Relaxed structures: La2Zn4Al3Si

One point defect at a time was put into La2Zn4Al3Si: Al vacancy (5-fold site); Si vacancy; Si-on-Zn antisite (site 2 of 3). The perfect cell has 40 atoms. Its lattice was held, and the atoms relaxed.

La2Zn4Al3Si (P-4m2), relaxed in r2SCAN:
{"group": "P-4m2", "cell": {"a": 4.315, "c": 10.508}, "sites": [["Al", "1c", 0.5, 0.5, 0.5], ["Al", "2g", 0, 0.5, 0.8704], ["La", "2g", 0, 0.5, 0.2509], ["Si", "1d", 0, 0, 0.5], ["Zn", "1a", 0, 0, 0], ["Zn", "1b", 0.5, 0.5, 0], ["Zn", "2g", 0, 0.5, 0.6322]]}

La2Zn4Al3Si (P-4m2), relaxed in PBEsol:
{"group": "P-4m2", "cell": {"a": 4.278, "c": 10.41}, "sites": [["Al", "1c", 0.5, 0.5, 0.5], ["Al", "2g", 0, 0.5, 0.8696], ["La", "2g", 0, 0.5, 0.252], ["Si", "1d", 0, 0, 0.5], ["Zn", "1a", 0, 0, 0], ["Zn", "1b", 0.5, 0.5, 0], ["Zn", "2g", 0, 0.5, 0.6321]]}

La2Zn4Al3Si (P-4m2), relaxed in r2SCAN+D3(BJ):
{"group": "P-4m2", "cell": {"a": 4.284, "c": 10.455}, "sites": [["Al", "1c", 0.5, 0.5, 0.5], ["Al", "2g", 0, 0.5, 0.8701], ["La", "2g", 0, 0.5, 0.2511], ["Si", "1d", 0, 0, 0.5], ["Zn", "1a", 0, 0, 0], ["Zn", "1b", 0.5, 0.5, 0], ["Zn", "2g", 0, 0.5, 0.6324]]}

A neutral Al vacancy (5-fold site) in La2Zn4Al3Si (P-4m2), 40-atom cell, relaxed in r2SCAN:
39
Lattice="0 8.6302 0 -8.6302 0 0 4.3151 4.3151 10.508" pbc="T T T"
Zn 0 0.054 0.029
Zn -6.529 2.158 0.023
Zn -2.101 2.158 0.023
Zn 0 4.261 0.029
Al -6.427 4.348 1.32
Al -2.203 4.348 1.32
Al -6.427 8.597 1.32
Al -2.203 8.597 1.32
La 0 2.158 2.638
La -4.315 2.158 2.691
La -4.315 6.473 2.705
La 0 6.473 2.669
Zn -6.471 4.313 3.86
Zn -2.16 4.313 3.86
Zn -6.471 8.633 3.86
Zn -2.16 8.633 3.86
Si -4.315 4.307 5.273
Si 0 4.284 5.259
Al -2.133 6.473 5.268
Al 2.133 6.473 5.268
Si -4.315 8.639 5.273
Si 0 8.662 5.259
Al -2.093 10.788 5.279
Al 2.093 10.788 5.279
Zn -4.315 6.473 6.617
Zn 0 6.473 6.685
Zn -4.315 10.788 6.659
Zn 0 10.788 6.791
La -2.164 4.324 7.87
La 2.164 4.324 7.87
La -2.164 8.622 7.87
La 2.164 8.622 7.87
Al -4.315 6.473 9.112
Al 0 6.473 9.236
Al -4.315 10.788 9.225
Zn 0 8.875 10.373
Zn -1.945 10.788 10.396
Zn 1.945 10.788 10.396
Zn 0 12.701 10.373

A neutral Al vacancy (5-fold site) in La2Zn4Al3Si (P-4m2), 40-atom cell, relaxed in PBEsol:
39
Lattice="0.0001 8.5555 0 -8.5555 -0.0001 0 4.2778 4.2778 10.4098" pbc="T T T"
Zn 0 0.052 0.027
Zn -6.479 2.139 0.023
Zn -2.076 2.139 0.023
Zn 0 4.226 0.027
Al -6.358 4.316 1.306
Al -2.197 4.316 1.306
Al -6.358 8.517 1.306
Al -2.197 8.517 1.306
La 0 2.139 2.6
La 0 6.417 2.643
La -4.278 2.139 2.692
La -4.278 6.417 2.685
Zn -6.424 4.265 3.823
Zn -2.131 4.265 3.823
Zn -6.424 8.568 3.823
Zn -2.131 8.568 3.823
Si 0 4.223 5.236
Si -4.278 4.269 5.211
Al -2.103 6.417 5.209
Al 2.103 6.417 5.209
Si -4.278 8.564 5.211
Si 0 8.61 5.236
Al -2.009 10.694 5.262
Al 2.009 10.694 5.262
Zn -4.278 6.417 6.535
Zn 0 6.417 6.635
Zn -4.278 10.694 6.571
Zn 0 10.694 6.946
La -2.161 4.301 7.782
La 2.161 4.301 7.782
La -2.161 8.532 7.782
La 2.161 8.532 7.782
Al -4.278 6.417 9.012
Al -4.278 10.694 9.123
Al 0 6.417 9.165
Zn 0 8.844 10.221
Zn 0 12.545 10.221
Zn -1.92 10.694 10.259
Zn 1.92 10.694 10.259

A neutral Al vacancy (5-fold site) in La2Zn4Al3Si (P-4m2), 40-atom cell, relaxed in r2SCAN+D3(BJ):
39
Lattice="0 8.5677 0 -8.5677 0 0 4.2838 4.2838 10.4549" pbc="T T T"
Zn 0 0.055 0.028
Zn -6.484 2.142 0.023
Zn -2.083 2.142 0.023
Zn 0 4.229 0.028
Al -6.378 4.318 1.313
Al -2.19 4.318 1.313
Al -6.378 8.533 1.313
Al -2.19 8.533 1.313
La 0 2.142 2.622
La -4.284 2.142 2.677
La -4.284 6.426 2.692
La 0 6.426 2.652
Zn -6.425 4.28 3.838
Zn -2.143 4.28 3.838
Zn -6.425 8.572 3.838
Zn -2.143 8.572 3.838
Si -4.284 4.275 5.244
Si 0 4.25 5.236
Al -2.115 6.426 5.24
Al 2.115 6.426 5.24
Si -4.284 8.577 5.244
Si 0 8.601 5.236
Al -2.07 10.71 5.257
Al 2.07 10.71 5.257
Zn -4.284 6.426 6.582
Zn -4.284 10.71 6.626
Zn 0 6.426 6.656
Zn 0 10.71 6.788
La -2.149 4.293 7.831
La 2.149 4.293 7.831
La -2.149 8.559 7.831
La 2.149 8.559 7.831
Al -4.284 6.426 9.061
Al 0 6.426 9.193
Al -4.284 10.71 9.178
Zn 0 8.818 10.312
Zn -1.928 10.71 10.337
Zn 1.928 10.71 10.337
Zn 0 12.601 10.312

A neutral Si vacancy in La2Zn4Al3Si (P-4m2), 40-atom cell, relaxed in r2SCAN:
{"group": "I-4m2", "cell": {"a": 8.63, "c": 21.016}, "sites": [["Al", "8g", 0.249, 0.249, 0], ["Al", "8i", 0, 0.2482, 0.1832], ["Al", "8i", 0, 0.2496, 0.6849], ["La", "8i", 0, 0.2493, 0.3757], ["La", "8i", 0, 0.2535, 0.877], ["Si", "2b", 0, 0, 0.5], ["Si", "4f", 0, 0.5, 0.5002], ["Zn", "2c", 0, 0.5, 0.25], ["Zn", "2d", 0, 0.5, 0.75], ["Zn", "4e", 0, 0, 0.2496], ["Zn", "8h", 0.249, 0.251, 0.25], ["Zn", "8i", 0, 0.2485, 0.5659], ["Zn", "8i", 0, 0.25, 0.063]]}

A neutral Si vacancy in La2Zn4Al3Si (P-4m2), 40-atom cell, relaxed in PBEsol:
{"group": "I-4m2", "cell": {"a": 8.556, "c": 20.82}, "sites": [["Al", "8g", 0.2499, 0.2499, 0.5], ["Al", "8i", 0, 0.2483, 0.1823], ["Al", "8i", 0, 0.2493, 0.6848], ["La", "8i", 0, 0.2497, 0.3763], ["La", "8i", 0, 0.2541, 0.8773], ["Si", "2b", 0, 0, 0.5], ["Si", "4f", 0, 0.5, 0.0002], ["Zn", "2c", 0, 0.5, 0.25], ["Zn", "2d", 0, 0.5, 0.75], ["Zn", "4e", 0, 0, 0.2494], ["Zn", "8h", 0.2483, 0.2517, 0.25], ["Zn", "8i", 0, 0.2452, 0.0622], ["Zn", "8i", 0, 0.2488, 0.5661]]}

A neutral Si vacancy in La2Zn4Al3Si (P-4m2), 40-atom cell, relaxed in r2SCAN+D3(BJ):
{"group": "I-4m2", "cell": {"a": 8.568, "c": 20.91}, "sites": [["Al", "8g", 0.2492, 0.2492, 0], ["Al", "8i", 0, 0.2482, 0.183], ["Al", "8i", 0, 0.2496, 0.6849], ["La", "8i", 0, 0.2495, 0.3757], ["La", "8i", 0, 0.2533, 0.8771], ["Si", "2b", 0, 0, 0.5], ["Si", "4f", 0, 0.5, 0.5001], ["Zn", "2c", 0, 0.5, 0.25], ["Zn", "2d", 0, 0.5, 0.75], ["Zn", "4e", 0, 0, 0.2495], ["Zn", "8h", 0.2488, 0.2512, 0.25], ["Zn", "8i", 0, 0.2485, 0.5661], ["Zn", "8i", 0, 0.2486, 0.0629]]}

A neutral Si-on-Zn antisite (site 2 of 3) in La2Zn4Al3Si (P-4m2), 40-atom cell, relaxed in r2SCAN:
{"group": "I-4m2", "cell": {"a": 8.63, "c": 21.016}, "sites": [["Al", "2c", 0, 0.5, 0.25], ["Al", "2d", 0, 0.5, 0.75], ["Al", "4e", 0, 0, 0.2496], ["Al", "8i", 0, 0.2489, 0.5666], ["Al", "8i", 0, 0.2536, 0.0642], ["La", "8i", 0, 0.2493, 0.3745], ["La", "8i", 0, 0.2498, 0.8748], ["Si", "2a", 0, 0, 0], ["Si", "8h", 0.2492, 0.2508, 0.25], ["Zn", "2b", 0, 0, 0.5], ["Zn", "4f", 0, 0.5, 0.5024], ["Zn", "8g", 0.245, 0.245, 0.5], ["Zn", "8i", 0, 0.2496, 0.1834], ["Zn", "8i", 0, 0.2499, 0.6848]]}

A neutral Si-on-Zn antisite (site 2 of 3) in La2Zn4Al3Si (P-4m2), 40-atom cell, relaxed in PBEsol:
{"group": "I-4m2", "cell": {"a": 8.556, "c": 20.82}, "sites": [["Al", "2c", 0, 0.5, 0.25], ["Al", "2d", 0, 0.5, 0.75], ["Al", "4e", 0, 0, 0.2497], ["Al", "8i", 0, 0.2488, 0.5667], ["Al", "8i", 0, 0.2544, 0.0647], ["La", "8i", 0, 0.2493, 0.3741], ["La", "8i", 0, 0.2493, 0.8746], ["Si", "2a", 0, 0, 0], ["Si", "8h", 0.2494, 0.2506, 0.25], ["Zn", "2b", 0, 0, 0.5], ["Zn", "4f", 0, 0.5, 0.5025], ["Zn", "8g", 0.2459, 0.2459, 0.5], ["Zn", "8i", 0, 0.2496, 0.1836], ["Zn", "8i", 0, 0.25, 0.6846]]}

A neutral Si-on-Zn antisite (site 2 of 3) in La2Zn4Al3Si (P-4m2), 40-atom cell, relaxed in r2SCAN+D3(BJ):
{"group": "I-4m2", "cell": {"a": 8.568, "c": 20.91}, "sites": [["Al", "2c", 0, 0.5, 0.25], ["Al", "2d", 0, 0.5, 0.75], ["Al", "4e", 0, 0, 0.2496], ["Al", "8i", 0, 0.2489, 0.5666], ["Al", "8i", 0, 0.2537, 0.0644], ["La", "8i", 0, 0.2493, 0.3744], ["La", "8i", 0, 0.2497, 0.8748], ["Si", "2a", 0, 0, 0], ["Si", "8h", 0.2493, 0.2507, 0.25], ["Zn", "2b", 0, 0, 0.5], ["Zn", "4f", 0, 0.5, 0.5023], ["Zn", "8g", 0.2454, 0.2454, 0.5], ["Zn", "8i", 0, 0.2496, 0.1834], ["Zn", "8i", 0, 0.2499, 0.6846]]}
